Relaxed structures: URhSn5

In URhSn5, every Rh atom was replaced by Co, Ni or Ir. Each began in the structure of URhSn5, and the atoms and the lattice relaxed within its symmetry.

URhSn5 (P4/mmm), spin-polarized, relaxed in r2SCAN (VASP):
{"group": "P4/mmm", "cell": {"a": 4.615, "c": 7.795}, "sites": [["Rh", "1b", 0, 0, 0.5], ["Sn", "1c", 0.5, 0.5, 0], ["Sn", "4i", 0, 0.5, 0.3036], ["U", "1a", 0, 0, 0]]}

UCoSn5 (P4/mmm), spin-polarized, relaxed in LDA (our DFT code):
{"group": "P4/mmm", "cell": {"a": 4.435, "c": 7.549}, "sites": [["Co", "1b", 0, 0, 0.5], ["Sn", "1c", 0.5, 0.5, 0], ["Sn", "4i", 0, 0.5, 0.306], ["U", "1a", 0, 0, 0]]}

UCoSn5 (P4/mmm), spin-polarized, relaxed in r2SCAN (VASP) (doubtful):
{"group": "P4/mmm", "cell": {"a": 4.569, "c": 7.714}, "sites": [["Co", "1b", 0, 0, 0.5], ["Sn", "1c", 0.5, 0.5, 0], ["Sn", "4i", 0, 0.5, 0.3089], ["U", "1a", 0, 0, 0]]}

UNiSn5 (P4/mmm), spin-polarized, relaxed in LDA (our DFT code):
{"group": "P4/mmm", "cell": {"a": 4.484, "c": 7.526}, "sites": [["Ni", "1b", 0, 0, 0.5], ["Sn", "1c", 0.5, 0.5, 0], ["Sn", "4i", 0, 0.5, 0.3044], ["U", "1a", 0, 0, 0]]}

UNiSn5 (P4/mmm), spin-polarized, relaxed in r2SCAN (VASP):
{"group": "P4/mmm", "cell": {"a": 4.604, "c": 7.756}, "sites": [["Ni", "1b", 0, 0, 0.5], ["Sn", "1c", 0.5, 0.5, 0], ["Sn", "4i", 0, 0.5, 0.3074], ["U", "1a", 0, 0, 0]]}
